Computed properties of Sn3TeSe5 (R3)

This crystal was modelled from SnSe2 (P-3m1) by replacing 16.7% of the Se by Te in an ordered pattern.

The DFT code relaxed the cell in rVV10, with the DFT code's soft PAW datasets, plane waves to 420 eV, Gaussian smearing of 0.1 eV. A copy was also relaxed with r2SCAN+rVV10.

Computing times, on virtual CPUs of a shared AMD EPYC server
Method | k-points | One run
rVV10 | 6×6×6 | 1.9 min on 1 CPU
r2SCAN+rVV10 | 6×6×6 | 90 s on 1 CPU
One run is the wall time to compute the 9-atom cell from scratch, at fixed geometry with those k-points, plus any analysis of its bands, orbitals and charges, which differs between methods.

Spin-orbit coupling is left out of the properties listed below, though the crystal holds Te. The geometry comes from the rVV10 functional, which tends to make lattice constants too large, by up to about 3%.

data_Sn3TeSe5
_symmetry_space_group_name_H-M 'R3'
_symmetry_Int_Tables_number 146
_cell_length_a 6.931
_cell_length_b 6.931
_cell_length_c 18.154
_cell_angle_alpha 90
_cell_angle_beta 90
_cell_angle_gamma 120
loop_
_atom_site_label
_atom_site_fract_x
_atom_site_fract_y
_atom_site_fract_z
Te1 0 0 0.9003
Se1 0 0 0.2464
Se2 0 0 0.5806
Se3 0.0029 0.3321 0.0897
Sn1 0.0002 0.6589 0.0013

Sn has 5 Se at 2.78 to 2.84 and 1 Te at 2.99 Å.

Property | Method and value
Band gap (eV) | rVV10 gives 0.00, r2SCAN+rVV10 gives 0.58
Formation energy (eV/atom) | rVV10 gives −0.258, r2SCAN+rVV10 gives −0.385
Volume per atom (Å³) | rVV10 gives 27.98, r2SCAN+rVV10 gives 27.46
Bulk modulus (GPa) | r2SCAN+rVV10 gives 31
Harmonic-mean electron mass (m_e) | r2SCAN+rVV10 gives 0.294
Harmonic-mean hole mass (m_e) | r2SCAN+rVV10 gives 0.73
Shear modulus (GPa) | r2SCAN+rVV10 gives 18

It has no band gap in rVV10.

At 0 K, rVV10 finds no imaginary vibration at the zone centre. Its rVV10 energy of mixing from SnSe2 and SnTe2 in the P-3m1 structure is +15 meV/atom.